Relaxed structures: TaNb2MoW12

Hydrostatic pressure was applied to TaNb2MoW12. The atoms and the lattice relaxed at each pressure.

TaNb2MoW12 (Fmmm), relaxed in HSE06:
{"group": "Fmmm", "cell": {"a": 6.353, "b": 9.019, "c": 17.982}, "sites": [["Mo", "4b", 0, 0, 0.5], ["Nb", "8f", 0.25, 0.25, 0.25], ["Ta", "4a", 0, 0, 0], ["W", "8e", 0.25, 0.25, 0], ["W", "8i", 0, 0, 0.2507], ["W", "16m", 0, 0.2482, 0.1231], ["W", "16n", 0.2485, 0, 0.3747]]}

TaNb2MoW12 (Fmmm), at 4 GPa, relaxed in r2SCAN:
{"group": "Fmmm", "cell": {"a": 6.342, "b": 9.0, "c": 17.927}, "sites": [["Mo", "4b", 0, 0, 0.5], ["Nb", "8f", 0.25, 0.25, 0.25], ["Ta", "4a", 0, 0, 0], ["W", "8e", 0.25, 0.25, 0], ["W", "8i", 0, 0, 0.2506], ["W", "16m", 0, 0.2486, 0.1232], ["W", "16n", 0.2488, 0, 0.3748]]}

TaNb2MoW12 (Fmmm), at 4 GPa, relaxed in PBEsol:
{"group": "Fmmm", "cell": {"a": 6.316, "b": 8.945, "c": 17.828}, "sites": [["Mo", "4b", 0, 0, 0.5], ["Nb", "8f", 0.25, 0.25, 0.25], ["Ta", "4a", 0, 0, 0], ["W", "8e", 0.25, 0.25, 0], ["W", "8i", 0, 0, 0.2505], ["W", "16m", 0, 0.2489, 0.1234], ["W", "16n", 0.2488, 0, 0.3748]]}

TaNb2MoW12 (Fmmm), at 4 GPa, relaxed in HSE06:
{"group": "Fmmm", "cell": {"a": 6.326, "b": 8.982, "c": 17.898}, "sites": [["Mo", "4b", 0, 0, 0.5], ["Nb", "8f", 0.25, 0.25, 0.25], ["Ta", "4a", 0, 0, 0], ["W", "8e", 0.25, 0.25, 0], ["W", "8i", 0, 0, 0.2507], ["W", "16m", 0, 0.2483, 0.1232], ["W", "16n", 0.2486, 0, 0.3747]]}

TaNb2MoW12 (Fmmm), at 8 GPa, relaxed in r2SCAN:
{"group": "Fmmm", "cell": {"a": 6.317, "b": 8.96, "c": 17.849}, "sites": [["Mo", "4b", 0, 0, 0.5], ["Nb", "8f", 0.25, 0.25, 0.25], ["Ta", "4a", 0, 0, 0], ["W", "8e", 0.25, 0.25, 0], ["W", "8i", 0, 0, 0.2505], ["W", "16m", 0, 0.2487, 0.1233], ["W", "16n", 0.2488, 0, 0.3748]]}

TaNb2MoW12 (Fmmm), at 8 GPa, relaxed in PBEsol:
{"group": "Fmmm", "cell": {"a": 6.29, "b": 8.906, "c": 17.753}, "sites": [["Mo", "4b", 0, 0, 0.5], ["Nb", "8f", 0.25, 0.25, 0.25], ["Ta", "4a", 0, 0, 0], ["W", "8e", 0.25, 0.25, 0], ["W", "8i", 0, 0, 0.2504], ["W", "16m", 0, 0.2489, 0.1235], ["W", "16n", 0.2488, 0, 0.3749]]}

TaNb2MoW12 (Fmmm), at 8 GPa, relaxed in HSE06:
{"group": "Fmmm", "cell": {"a": 6.3, "b": 8.947, "c": 17.818}, "sites": [["Mo", "4b", 0, 0, 0.5], ["Nb", "8f", 0.25, 0.25, 0.25], ["Ta", "4a", 0, 0, 0], ["W", "8e", 0.25, 0.25, 0], ["W", "8i", 0, 0, 0.2507], ["W", "16m", 0, 0.2483, 0.1233], ["W", "16n", 0.2486, 0, 0.3748]]}

TaNb2MoW12 (Fmmm), at 12 GPa, relaxed in r2SCAN:
{"group": "Fmmm", "cell": {"a": 6.292, "b": 8.922, "c": 17.776}, "sites": [["Mo", "4b", 0, 0, 0.5], ["Nb", "8f", 0.25, 0.25, 0.25], ["Ta", "4a", 0, 0, 0], ["W", "8e", 0.25, 0.25, 0], ["W", "8i", 0, 0, 0.2505], ["W", "16m", 0, 0.2487, 0.1234], ["W", "16n", 0.2488, 0, 0.3748]]}

TaNb2MoW12 (Fmmm), at 12 GPa, relaxed in PBEsol:
{"group": "Fmmm", "cell": {"a": 6.266, "b": 8.87, "c": 17.683}, "sites": [["Mo", "4b", 0, 0, 0.5], ["Nb", "8f", 0.25, 0.25, 0.25], ["Ta", "4a", 0, 0, 0], ["W", "8e", 0.25, 0.25, 0], ["W", "8i", 0, 0, 0.2504], ["W", "16m", 0, 0.249, 0.1236], ["W", "16n", 0.2488, 0, 0.3749]]}

TaNb2MoW12 (Fmmm), at 12 GPa, relaxed in HSE06:
{"group": "Fmmm", "cell": {"a": 6.276, "b": 8.913, "c": 17.745}, "sites": [["Mo", "4b", 0, 0, 0.5], ["Nb", "8f", 0.25, 0.25, 0.25], ["Ta", "4a", 0, 0, 0], ["W", "8e", 0.25, 0.25, 0], ["W", "8i", 0, 0, 0.2506], ["W", "16m", 0, 0.2484, 0.1234], ["W", "16n", 0.2486, 0, 0.3748]]}

TaNb2MoW12 (Fmmm), at 16 GPa, relaxed in r2SCAN:
{"group": "Fmmm", "cell": {"a": 6.27, "b": 8.886, "c": 17.706}, "sites": [["Mo", "4b", 0, 0, 0.5], ["Nb", "8f", 0.25, 0.25, 0.25], ["Ta", "4a", 0, 0, 0], ["W", "8e", 0.25, 0.25, 0], ["W", "8i", 0, 0, 0.2505], ["W", "16m", 0, 0.2488, 0.1235], ["W", "16n", 0.2488, 0, 0.3749]]}

TaNb2MoW12 (Fmmm), at 16 GPa, relaxed in PBEsol:
{"group": "Fmmm", "cell": {"a": 6.242, "b": 8.837, "c": 17.616}, "sites": [["Mo", "4b", 0, 0, 0.5], ["Nb", "8f", 0.25, 0.25, 0.25], ["Ta", "4a", 0, 0, 0], ["W", "8e", 0.25, 0.25, 0], ["W", "8i", 0, 0, 0.2504], ["W", "16m", 0, 0.249, 0.1237], ["W", "16n", 0.2489, 0, 0.3749]]}

TaNb2MoW12 (Fmmm), at 16 GPa, relaxed in HSE06:
{"group": "Fmmm", "cell": {"a": 6.253, "b": 8.879, "c": 17.676}, "sites": [["Mo", "4b", 0, 0, 0.5], ["Nb", "8f", 0.25, 0.25, 0.25], ["Ta", "4a", 0, 0, 0], ["W", "8e", 0.25, 0.25, 0], ["W", "8i", 0, 0, 0.2506], ["W", "16m", 0, 0.2485, 0.1234], ["W", "16n", 0.2486, 0, 0.3748]]}
